Relaxed structures: ZrRhSb

In ZrRhSb, a fraction x of the Sb atoms was replaced by Bi. Every composition used one cell of 12 atoms with 4 of these sites, and the atoms and the lattice relaxed.

ZrRhSb (F-43m), relaxed in vdW-DF3-opt1 (Quantum ESPRESSO):
{"group": "F-43m", "cell": {"a": 6.276}, "sites": [["Rh", "4c", 0.25, 0.25, 0.25], ["Sb", "4b", 0, 0, 0.5], ["Zr", "4a", 0, 0, 0]]}

ZrRhSb (F-43m), relaxed in optB88-vdW (VASP):
{"group": "F-43m", "cell": {"a": 6.328}, "sites": [["Rh", "4c", 0.25, 0.25, 0.25], ["Sb", "4b", 0, 0, 0.5], ["Zr", "4a", 0, 0, 0]]}

ZrRhSb (F-43m), relaxed in LDA (SIESTA):
{"group": "F-43m", "cell": {"a": 6.234}, "sites": [["Rh", "4c", 0.25, 0.25, 0.25], ["Sb", "4b", 0, 0, 0.5], ["Zr", "4a", 0, 0, 0]]}

Zr4Rh4BiSb3 (P-43m), relaxed in PBEsol (our DFT code):
{"group": "P-43m", "cell": {"a": 6.278}, "sites": [["Bi", "1b", 0.5, 0.5, 0.5], ["Rh", "4e", 0.2468, 0.2468, 0.2468], ["Sb", "3d", 0, 0, 0.5], ["Zr", "1a", 0, 0, 0], ["Zr", "3c", 0, 0.5, 0.5]]}

Zr4Rh4BiSb3 (P-43m), relaxed in vdW-DF3-opt1 (Quantum ESPRESSO):
{"group": "P-43m", "cell": {"a": 6.303}, "sites": [["Bi", "1b", 0.5, 0.5, 0.5], ["Rh", "4e", 0.2467, 0.2467, 0.2467], ["Sb", "3d", 0, 0, 0.5], ["Zr", "1a", 0, 0, 0], ["Zr", "3c", 0, 0.5, 0.5]]}

Zr4Rh4BiSb3 (P-43m), relaxed in optB88-vdW (VASP):
{"group": "P-43m", "cell": {"a": 6.356}, "sites": [["Bi", "1b", 0.5, 0.5, 0.5], ["Rh", "4e", 0.2468, 0.2468, 0.2468], ["Sb", "3d", 0, 0, 0.5], ["Zr", "1a", 0, 0, 0], ["Zr", "3c", 0, 0.5, 0.5]]}

Zr4Rh4BiSb3 (P-43m), relaxed in LDA (SIESTA):
{"group": "P-43m", "cell": {"a": 6.261}, "sites": [["Bi", "1b", 0.5, 0.5, 0.5], ["Rh", "4e", 0.2468, 0.2468, 0.2468], ["Sb", "3d", 0, 0, 0.5], ["Zr", "1a", 0, 0, 0], ["Zr", "3c", 0, 0.5, 0.5]]}

Zr2Rh2BiSb (P-4m2), relaxed in r2SCAN (our DFT code):
{"group": "P-4m2", "cell": {"a": 4.49, "c": 6.353}, "sites": [["Bi", "1d", 0, 0, 0.5], ["Rh", "2g", 0, 0.5, 0.7567], ["Sb", "1b", 0.5, 0.5, 0], ["Zr", "1a", 0, 0, 0], ["Zr", "1c", 0.5, 0.5, 0.5]]}

Zr2Rh2BiSb (P-4m2), relaxed in PBEsol (our DFT code):
{"group": "P-4m2", "cell": {"a": 4.458, "c": 6.307}, "sites": [["Bi", "1d", 0, 0, 0.5], ["Rh", "2g", 0, 0.5, 0.7567], ["Sb", "1b", 0.5, 0.5, 0], ["Zr", "1a", 0, 0, 0], ["Zr", "1c", 0.5, 0.5, 0.5]]}

Zr2Rh2BiSb (P-4m2), relaxed in vdW-DF3-opt1 (Quantum ESPRESSO):
{"group": "P-4m2", "cell": {"a": 4.476, "c": 6.334}, "sites": [["Bi", "1d", 0, 0, 0.5], ["Rh", "2g", 0, 0.5, 0.7568], ["Sb", "1b", 0.5, 0.5, 0], ["Zr", "1a", 0, 0, 0], ["Zr", "1c", 0.5, 0.5, 0.5]]}

Zr2Rh2BiSb (P-4m2), relaxed in optB88-vdW (VASP):
{"group": "P-4m2", "cell": {"a": 4.513, "c": 6.387}, "sites": [["Bi", "1d", 0, 0, 0.5], ["Rh", "2g", 0, 0.5, 0.7567], ["Sb", "1b", 0.5, 0.5, 0], ["Zr", "1a", 0, 0, 0], ["Zr", "1c", 0.5, 0.5, 0.5]]}

Zr2Rh2BiSb (P-4m2), relaxed in LDA (SIESTA):
{"group": "P-4m2", "cell": {"a": 4.446, "c": 6.29}, "sites": [["Bi", "1d", 0, 0, 0.5], ["Rh", "2g", 0, 0.5, 0.7568], ["Sb", "1b", 0.5, 0.5, 0], ["Zr", "1a", 0, 0, 0], ["Zr", "1c", 0.5, 0.5, 0.5]]}

Zr4Rh4Bi3Sb (P-43m), relaxed in PBEsol (our DFT code):
{"group": "P-43m", "cell": {"a": 6.333}, "sites": [["Bi", "3c", 0, 0.5, 0.5], ["Rh", "4e", 0.2465, 0.2465, 0.7535], ["Sb", "1a", 0, 0, 0], ["Zr", "1b", 0.5, 0.5, 0.5], ["Zr", "3d", 0, 0, 0.5]]}

Zr4Rh4Bi3Sb (P-43m), relaxed in vdW-DF3-opt1 (Quantum ESPRESSO):
{"group": "P-43m", "cell": {"a": 6.359}, "sites": [["Bi", "3c", 0, 0.5, 0.5], ["Rh", "4e", 0.2464, 0.2464, 0.7536], ["Sb", "1a", 0, 0, 0], ["Zr", "1b", 0.5, 0.5, 0.5], ["Zr", "3d", 0, 0, 0.5]]}

Zr4Rh4Bi3Sb (P-43m), relaxed in optB88-vdW (VASP):
{"group": "P-43m", "cell": {"a": 6.413}, "sites": [["Bi", "3c", 0, 0.5, 0.5], ["Rh", "4e", 0.2465, 0.2465, 0.7535], ["Sb", "1a", 0, 0, 0], ["Zr", "1b", 0.5, 0.5, 0.5], ["Zr", "3d", 0, 0, 0.5]]}

Zr4Rh4Bi3Sb (P-43m), relaxed in LDA (SIESTA):
{"group": "P-43m", "cell": {"a": 6.316}, "sites": [["Bi", "3c", 0, 0.5, 0.5], ["Rh", "4e", 0.2465, 0.2465, 0.7535], ["Sb", "1a", 0, 0, 0], ["Zr", "1b", 0.5, 0.5, 0.5], ["Zr", "3d", 0, 0, 0.5]]}

ZrRhBi (F-43m), relaxed in vdW-DF3-opt1 (Quantum ESPRESSO):
{"group": "F-43m", "cell": {"a": 6.388}, "sites": [["Bi", "4b", 0, 0, 0.5], ["Rh", "4c", 0.25, 0.25, 0.25], ["Zr", "4a", 0, 0, 0]]}

ZrRhBi (F-43m), relaxed in optB88-vdW (VASP):
{"group": "F-43m", "cell": {"a": 6.442}, "sites": [["Bi", "4b", 0, 0, 0.5], ["Rh", "4c", 0.25, 0.25, 0.25], ["Zr", "4a", 0, 0, 0]]}

ZrRhBi (F-43m), relaxed in LDA (SIESTA):
{"group": "F-43m", "cell": {"a": 6.344}, "sites": [["Bi", "4b", 0, 0, 0.5], ["Rh", "4c", 0.25, 0.25, 0.25], ["Zr", "4a", 0, 0, 0]]}
